Relaxed structures: YB2

In YB2, every B atom was replaced by Si or Ga. Each began in the structure of YB2, and the atoms and the lattice relaxed within its symmetry.

YGa2 (P6/mmm), relaxed in PBEsol (VASP):
{"group": "P6/mmm", "cell": {"a": 4.163, "c": 4.041}, "sites": [["Ga", "2d", "1/3", "2/3", 0.5], ["Y", "1a", 0, 0, 0]]}

YGa2 (P6/mmm), relaxed in LDA (GPAW):
{"group": "P6/mmm", "cell": {"a": 4.142, "c": 3.966}, "sites": [["Ga", "2d", "1/3", "2/3", 0.5], ["Y", "1a", 0, 0, 0]]}
